Relaxed structures: AgSnF6

One point defect at a time was put into AgSnF6: Ag vacancy; Sn vacancy. The perfect cell has 32 atoms. Its lattice was held, and the atoms relaxed.

AgSnF6 (P-1), relaxed in r2SCAN:
{"group": "P-1", "cell": {"a": 5.162, "b": 5.167, "c": 5.672, "alpha": 88.97, "beta": 65.18, "gamma": 61.24}, "sites": [["Ag", "1a", 0, 0, 0], ["F", "2i", 0.1356, 0.1292, 0.2611], ["F", "2i", 0.1657, 0.2428, 0.7316], ["F", "2i", 0.4385, 0.4396, 0.2797], ["Sn", "1g", 0, 0.5, 0.5]]}

AgSnF6 (P-1), relaxed in PBEsol:
{"group": "P-1", "cell": {"a": 5.274, "b": 5.41, "c": 5.682, "alpha": 63.69, "beta": 89.63, "gamma": 61.53}, "sites": [["Ag", "1a", 0, 0, 0], ["F", "2i", 0.1346, 0.1273, 0.2545], ["F", "2i", 0.2465, 0.1412, 0.7346], ["F", "2i", 0.4194, 0.437, 0.2802], ["Sn", "1f", 0.5, 0, 0.5]]}

AgSnF6 (P-1), relaxed in r2SCAN+D3(BJ):
{"group": "P-1", "cell": {"a": 5.055, "b": 5.112, "c": 5.649, "alpha": 88.75, "beta": 65.61, "gamma": 61.2}, "sites": [["Ag", "1a", 0, 0, 0], ["F", "2i", 0.1424, 0.1246, 0.2619], ["F", "2i", 0.1763, 0.2411, 0.7311], ["F", "2i", 0.4404, 0.4484, 0.2785], ["Sn", "1g", 0, 0.5, 0.5]]}

A neutral Ag vacancy in AgSnF6 (P-1), 32-atom cell, relaxed in r2SCAN:
{"group": "P-1", "cell": {"a": 7.741, "b": 8.126, "c": 9.061, "alpha": 64.85, "beta": 65.29, "gamma": 81.16}, "sites": [["Ag", "1e", 0.5, 0.5, 0], ["Ag", "2i", 0.2428, 0.7482, 0.5018], ["F", "2i", 0.0402, 0.2258, 0.4298], ["F", "2i", 0.0436, 0.2488, 0.0831], ["F", "2i", 0.0635, 0.2324, 0.7344], ["F", "2i", 0.1937, 0.5485, 0.7431], ["F", "2i", 0.2185, 0.5439, 0.051], ["F", "2i", 0.2305, 0.516, 0.4064], ["F", "2i", 0.2861, 0.9363, 0.261], ["F", "2i", 0.2957, 0.9997, 0.5573], ["F", "2i", 0.3242, 0.9751, 0.9133], ["F", "2i", 0.4313, 0.2975, 0.2523], ["F", "2i", 0.4517, 0.2615, 0.9317], ["F", "2i", 0.4754, 0.2861, 0.5551], ["Sn", "1c", 0, 0.5, 0], ["Sn", "1d", 0.5, 0, 0], ["Sn", "2i", 0.247, 0.2534, 0.5085]]}

A neutral Ag vacancy in AgSnF6 (P-1), 32-atom cell, relaxed in PBEsol:
{"group": "P-1", "cell": {"a": 7.778, "b": 8.287, "c": 9.281, "alpha": 64.65, "beta": 66.49, "gamma": 84.62}, "sites": [["Ag", "1e", 0.5, 0.5, 0], ["Ag", "2i", 0.2448, 0.7462, 0.5025], ["F", "2i", 0.0328, 0.2294, 0.4311], ["F", "2i", 0.0405, 0.2549, 0.0714], ["F", "2i", 0.0726, 0.2222, 0.7292], ["F", "2i", 0.1873, 0.5581, 0.7449], ["F", "2i", 0.2228, 0.5457, 0.0469], ["F", "2i", 0.2414, 0.5145, 0.4081], ["F", "2i", 0.2877, 0.0074, 0.548], ["F", "2i", 0.2961, 0.9228, 0.2604], ["F", "2i", 0.3111, 0.9823, 0.9244], ["F", "2i", 0.4252, 0.3057, 0.2527], ["F", "2i", 0.4565, 0.2549, 0.95], ["F", "2i", 0.4796, 0.284, 0.5514], ["Sn", "1c", 0, 0.5, 0], ["Sn", "1d", 0.5, 0, 0], ["Sn", "2i", 0.2472, 0.2552, 0.5041]]}

A neutral Sn vacancy in AgSnF6 (P-1), 32-atom cell, relaxed in r2SCAN:
{"group": "P-1", "cell": {"a": 7.741, "b": 8.126, "c": 9.061, "alpha": 64.85, "beta": 65.29, "gamma": 81.16}, "sites": [["Ag", "1a", 0, 0, 0], ["Ag", "1e", 0.5, 0.5, 0], ["Ag", "2i", 0.2472, 0.7493, 0.5004], ["F", "2i", 0.038, 0.2185, 0.4377], ["F", "2i", 0.0536, 0.2447, 0.0631], ["F", "2i", 0.059, 0.2075, 0.748], ["F", "2i", 0.187, 0.5321, 0.0805], ["F", "2i", 0.203, 0.5642, 0.7441], ["F", "2i", 0.2078, 0.4994, 0.4405], ["F", "2i", 0.2591, 0.9491, 0.9299], ["F", "2i", 0.2773, 0.9818, 0.5861], ["F", "2i", 0.2912, 0.9187, 0.2736], ["F", "2i", 0.4311, 0.2754, 0.2654], ["F", "2i", 0.4649, 0.2758, 0.566], ["F", "2i", 0.4751, 0.3477, 0.9025], ["Sn", "1c", 0, 0.5, 0], ["Sn", "2i", 0.2512, 0.2424, 0.5057]]}

A neutral Sn vacancy in AgSnF6 (P-1), 32-atom cell, relaxed in PBEsol:
{"group": "P-1", "cell": {"a": 7.778, "b": 8.287, "c": 9.281, "alpha": 64.65, "beta": 66.49, "gamma": 84.62}, "sites": [["Ag", "1a", 0, 0, 0], ["Ag", "1e", 0.5, 0.5, 0], ["Ag", "2i", 0.2439, 0.7497, 0.5032], ["F", "2i", 0.0338, 0.2206, 0.4411], ["F", "2i", 0.0475, 0.252, 0.0572], ["F", "2i", 0.0643, 0.1964, 0.7511], ["F", "2i", 0.1922, 0.5699, 0.746], ["F", "2i", 0.2017, 0.5366, 0.0664], ["F", "2i", 0.2156, 0.4905, 0.4512], ["F", "2i", 0.255, 0.9625, 0.9397], ["F", "2i", 0.2657, 0.9838, 0.5901], ["F", "2i", 0.2956, 0.9124, 0.2758], ["F", "2i", 0.4217, 0.28, 0.2715], ["F", "2i", 0.4723, 0.3422, 0.9139], ["F", "2i", 0.4746, 0.2736, 0.561], ["Sn", "1c", 0, 0.5, 0], ["Sn", "2i", 0.2516, 0.2401, 0.509]]}
